Relaxed structures: Cd2Zn3Se5

In Cd2Zn3Se5, one Zn atom in 9 (site 1 of 2) was replaced by Cu, Ga or Au. All runs used one cell of 30 atoms, in which the atoms and the lattice relaxed.

Cu substituting for Zn (site 1 of 2) in Cd2Zn3Se5 (I-4m2), 1 in 9, relaxed in r2SCAN:
{"group": "F222", "cell": {"a": 5.829, "b": 17.48, "c": 29.28}, "sites": [["Cd", "8g", 0, 0, 0.1941], ["Cd", "16k", 0.0007, 0.1666, 0.3061], ["Cu", "4a", 0, 0, 0], ["Se", "4c", 0.25, 0.25, 0.25], ["Se", "8h", 0.25, 0.25, 0.0463], ["Se", "8h", 0.25, 0.25, 0.638], ["Se", "8i", 0.25, 0.0835, 0.75], ["Se", "16k", 0.2477, 0.0826, 0.9555], ["Se", "16k", 0.2494, 0.0828, 0.3621], ["Zn", "8f", 0, 0.1666, 0.5], ["Zn", "8g", 0, 0, 0.4098], ["Zn", "16k", 0.0019, 0.1656, 0.9085]]}

Cu substituting for Zn (site 1 of 2) in Cd2Zn3Se5 (I-4m2), 1 in 9, relaxed in PBEsol (doubtful: it relaxed to a cell whose proportions differ from the given one's by over 8%):
{"group": "F222", "cell": {"a": 5.786, "b": 17.35, "c": 29.082}, "sites": [["Cd", "8g", 0, 0, 0.1942], ["Cd", "16k", 0.0007, 0.1666, 0.3059], ["Cu", "4a", 0, 0, 0], ["Se", "4c", 0.25, 0.25, 0.25], ["Se", "8h", 0.25, 0.25, 0.0463], ["Se", "8h", 0.25, 0.25, 0.6383], ["Se", "8i", 0.25, 0.0835, 0.75], ["Se", "16k", 0.2464, 0.0821, 0.9556], ["Se", "16k", 0.2494, 0.0829, 0.3618], ["Zn", "8f", 0, 0.1662, 0.5], ["Zn", "8g", 0, 0, 0.4095], ["Zn", "16k", 0.0024, 0.1655, 0.9083]]}

Ga substituting for Zn (site 1 of 2) in Cd2Zn3Se5 (I-4m2), 1 in 9, relaxed in r2SCAN:
{"group": "F222", "cell": {"a": 5.852, "b": 17.573, "c": 29.652}, "sites": [["Cd", "8g", 0, 0, 0.195], ["Cd", "16k", 0.0003, 0.1664, 0.305], ["Ga", "4a", 0, 0, 0], ["Se", "4c", 0.25, 0.25, 0.25], ["Se", "8h", 0.25, 0.25, 0.0467], ["Se", "8h", 0.25, 0.25, 0.6397], ["Se", "8i", 0.25, 0.0831, 0.75], ["Se", "16k", 0.2426, 0.0859, 0.5478], ["Se", "16k", 0.2485, 0.0835, 0.1392], ["Zn", "8f", 0, 0.1688, 0.5], ["Zn", "8g", 0, 0, 0.4056], ["Zn", "16k", 0.0011, 0.1679, 0.0939]]}

Ga substituting for Zn (site 1 of 2) in Cd2Zn3Se5 (I-4m2), 1 in 9, relaxed in PBEsol (doubtful: it relaxed to a cell whose proportions differ from the given one's by over 8%):
{"group": "F222", "cell": {"a": 5.813, "b": 17.461, "c": 29.43}, "sites": [["Cd", "8g", 0, 0, 0.1952], ["Cd", "16k", 0.0001, 0.1665, 0.3048], ["Ga", "4a", 0, 0, 0], ["Se", "4c", 0.25, 0.25, 0.25], ["Se", "8h", 0.25, 0.25, 0.0468], ["Se", "8h", 0.25, 0.25, 0.6398], ["Se", "8i", 0.25, 0.0832, 0.75], ["Se", "16k", 0.2434, 0.0857, 0.5479], ["Se", "16k", 0.2488, 0.0835, 0.1395], ["Zn", "8f", 0, 0.1688, 0.5], ["Zn", "8g", 0, 0, 0.4053], ["Zn", "16k", 0.0016, 0.1678, 0.0941]]}

Au substituting for Zn (site 1 of 2) in Cd2Zn3Se5 (I-4m2), 1 in 9, relaxed in r2SCAN:
{"group": "F222", "cell": {"a": 5.886, "b": 17.651, "c": 29.139}, "sites": [["Au", "4a", 0, 0, 0], ["Cd", "8g", 0, 0, 0.1946], ["Cd", "16k", 0.002, 0.1661, 0.3057], ["Se", "4c", 0.25, 0.25, 0.25], ["Se", "8h", 0.25, 0.25, 0.0474], ["Se", "8h", 0.25, 0.25, 0.6393], ["Se", "8i", 0.25, 0.0835, 0.75], ["Se", "16k", 0.2374, 0.0881, 0.5465], ["Se", "16k", 0.2488, 0.0826, 0.1383], ["Zn", "8f", 0, 0.171, 0.5], ["Zn", "8g", 0, 0, 0.4087], ["Zn", "16k", 0.0015, 0.1663, 0.9073]]}

Au substituting for Zn (site 1 of 2) in Cd2Zn3Se5 (I-4m2), 1 in 9, relaxed in PBEsol (doubtful: it relaxed to a cell whose proportions differ from the given one's by over 8%):
{"group": "F222", "cell": {"a": 5.839, "b": 17.499, "c": 29.003}, "sites": [["Au", "4a", 0, 0, 0], ["Cd", "8g", 0, 0, 0.1948], ["Cd", "16k", 0.0019, 0.1661, 0.3055], ["Se", "4c", 0.25, 0.25, 0.25], ["Se", "8h", 0.25, 0.25, 0.0473], ["Se", "8h", 0.25, 0.25, 0.6396], ["Se", "8i", 0.25, 0.0835, 0.75], ["Se", "16k", 0.2385, 0.0875, 0.5468], ["Se", "16k", 0.2485, 0.0827, 0.1387], ["Zn", "8f", 0, 0.1703, 0.5], ["Zn", "8g", 0, 0, 0.4082], ["Zn", "16k", 0.0019, 0.1664, 0.907]]}
